Relaxed structures: HfSnO4

Hydrostatic pressure was applied to HfSnO4. The atoms and the lattice relaxed at each pressure.

HfSnO4 (P-4m2), unstable to distortion according to a learned potential, relaxed in r2SCAN (VASP):
{"group": "P-4m2", "cell": {"a": 3.56, "c": 5.324}, "sites": [["Hf", "1a", 0, 0, 0], ["O", "2g", 0, 0.5, 0.1814], ["O", "2g", 0, 0.5, 0.6864], ["Sn", "1c", 0.5, 0.5, 0.5]]}

HfSnO4 (P-4m2), unstable to distortion according to a learned potential, relaxed in MS2 (GPAW):
{"group": "P-4m2", "cell": {"a": 3.562, "c": 5.297}, "sites": [["Hf", "1a", 0, 0, 0], ["O", "2g", 0, 0.5, 0.1867], ["O", "2g", 0, 0.5, 0.6891], ["Sn", "1c", 0.5, 0.5, 0.5]]}

HfSnO4 (P-4m2), at 3 GPa, relaxed in r2SCAN (VASP):
{"group": "P-4m2", "cell": {"a": 3.547, "c": 5.279}, "sites": [["Hf", "1a", 0, 0, 0], ["O", "2g", 0, 0.5, 0.1842], ["O", "2g", 0, 0.5, 0.6887], ["Sn", "1c", 0.5, 0.5, 0.5]]}

HfSnO4 (P-4m2), at 3 GPa, relaxed in PBEsol (GPAW):
{"group": "P-4m2", "cell": {"a": 3.55, "c": 5.252}, "sites": [["Hf", "1a", 0, 0, 0], ["O", "2g", 0, 0.5, 0.1898], ["O", "2g", 0, 0.5, 0.6925], ["Sn", "1c", 0.5, 0.5, 0.5]]}

HfSnO4 (P-4m2), at 3 GPa, relaxed in MS2 (GPAW):
{"group": "P-4m2", "cell": {"a": 3.548, "c": 5.253}, "sites": [["Hf", "1a", 0, 0, 0], ["O", "2g", 0, 0.5, 0.1896], ["O", "2g", 0, 0.5, 0.6914], ["Sn", "1c", 0.5, 0.5, 0.5]]}

HfSnO4 (P-4m2), at 6 GPa, relaxed in r2SCAN (VASP):
{"group": "P-4m2", "cell": {"a": 3.534, "c": 5.239}, "sites": [["Hf", "1a", 0, 0, 0], ["O", "2g", 0, 0.5, 0.1867], ["O", "2g", 0, 0.5, 0.6907], ["Sn", "1c", 0.5, 0.5, 0.5]]}

HfSnO4 (P-4m2), at 6 GPa, relaxed in PBEsol (GPAW):
{"group": "P-4m2", "cell": {"a": 3.536, "c": 5.214}, "sites": [["Hf", "1a", 0, 0, 0], ["O", "2g", 0, 0.5, 0.1924], ["O", "2g", 0, 0.5, 0.6945], ["Sn", "1c", 0.5, 0.5, 0.5]]}

HfSnO4 (P-4m2), at 6 GPa, relaxed in MS2 (GPAW):
{"group": "P-4m2", "cell": {"a": 3.536, "c": 5.214}, "sites": [["Hf", "1a", 0, 0, 0], ["O", "2g", 0, 0.5, 0.1923], ["O", "2g", 0, 0.5, 0.6935], ["Sn", "1c", 0.5, 0.5, 0.5]]}

HfSnO4 (P-4m2), at 9 GPa, relaxed in r2SCAN (VASP):
{"group": "P-4m2", "cell": {"a": 3.522, "c": 5.203}, "sites": [["Hf", "1a", 0, 0, 0], ["O", "2g", 0, 0.5, 0.189], ["O", "2g", 0, 0.5, 0.6926], ["Sn", "1c", 0.5, 0.5, 0.5]]}

HfSnO4 (P-4m2), at 9 GPa, relaxed in PBEsol (GPAW):
{"group": "P-4m2", "cell": {"a": 3.524, "c": 5.18}, "sites": [["Hf", "1a", 0, 0, 0], ["O", "2g", 0, 0.5, 0.1947], ["O", "2g", 0, 0.5, 0.6962], ["Sn", "1c", 0.5, 0.5, 0.5]]}

HfSnO4 (P-4m2), at 9 GPa, relaxed in MS2 (GPAW):
{"group": "P-4m2", "cell": {"a": 3.523, "c": 5.178}, "sites": [["Hf", "1a", 0, 0, 0], ["O", "2g", 0, 0.5, 0.1948], ["O", "2g", 0, 0.5, 0.6954], ["Sn", "1c", 0.5, 0.5, 0.5]]}

HfSnO4 (P-4m2), at 12 GPa, relaxed in r2SCAN (VASP):
{"group": "P-4m2", "cell": {"a": 3.511, "c": 5.169}, "sites": [["Hf", "1a", 0, 0, 0], ["O", "2g", 0, 0.5, 0.1913], ["O", "2g", 0, 0.5, 0.6945], ["Sn", "1c", 0.5, 0.5, 0.5]]}

HfSnO4 (P-4m2), at 12 GPa, relaxed in PBEsol (GPAW):
{"group": "P-4m2", "cell": {"a": 3.512, "c": 5.149}, "sites": [["Hf", "1a", 0, 0, 0], ["O", "2g", 0, 0.5, 0.1968], ["O", "2g", 0, 0.5, 0.6978], ["Sn", "1c", 0.5, 0.5, 0.5]]}

HfSnO4 (P-4m2), at 12 GPa, relaxed in MS2 (GPAW):
{"group": "P-4m2", "cell": {"a": 3.512, "c": 5.147}, "sites": [["Hf", "1a", 0, 0, 0], ["O", "2g", 0, 0.5, 0.1969], ["O", "2g", 0, 0.5, 0.6972], ["Sn", "1c", 0.5, 0.5, 0.5]]}
